Computed properties of AgScSe2 (Ama2)

AgScSe2 was modelled from AgGaSe2 (Cc) by rearranging the Ga and Ag atoms into a pattern of space group Ama2, then replacing Ga by Sc.

How was it computed?
r2SCAN: meta-GGA DFT (VASP), gave the structure
HSE06: hybrid DFT (VASP), at the r2SCAN geometry
PBEsol: plane-wave DFT (VASP), relaxed for itself

Computing times, on virtual CPUs of a shared Intel Xeon server
Method | k-points | One run
r2SCAN (VASP) | 5×5×4 | not given
r2SCAN (GPAW) | 5×5×4 | 32 min on 8 CPUs
PBEsol (VASP) | 5×5×4 | not given
HSE06 (VASP) | 6×6×4 | not given
One run is the wall time to compute the 16-atom cell from scratch, at fixed geometry with those k-points, plus any analysis of its bands, orbitals and charges, which differs between methods. HSE06 (VASP) takes its exact exchange from every second k-point along each axis.

Where are the atoms?
The crystal is orthorhombic (Ama2). Its primitive cell in fractional coordinates:
a, b, c = 7.396, 7.396, 8.685 Å; α, β, γ = 90°, 90°, 68.76°
Sc 0.4923 0.0076 0.125
Sc 0.9942 0.5056 0.625
Sc 0.4971 0.5104 0.875
Sc 0.4971 0.5104 0.375
Ag 0.9871 0.0004 0.375
Ag 0.9871 0.0004 0.875
Ag 0.5229 0.9602 0.625
Ag 0.9468 0.5362 0.125
Se 0.362 0.3959 0.125
Se 0.8951 0.8619 0.625
Se 0.3741 0.8789 0.882
Se 0.8655 0.3874 0.382
Se 0.8655 0.3874 0.868
Se 0.3741 0.8789 0.368
Se 0.8486 0.9085 0.125
Se 0.3825 0.3753 0.625

What does the calculation predict?
Property | Method and value
Band gap (eV) | r2SCAN gives 1.30, HSE06 gives 1.92, PBEsol gives 1.01
Formation energy (eV/atom) | r2SCAN gives −1.103, PBEsol gives −0.889
Volume per atom (Å³) | r2SCAN gives 27.68, PBEsol gives 26.54
Harmonic-mean electron mass (m_e) | PBEsol gives 3.279

In r2SCAN the gap is direct; the valence edge is mainly Se p and Ag d; the conduction edge is mainly Sc d. The machine-learned potential MACE-MPA-0 has no result, as it relaxes the crystal to another structure.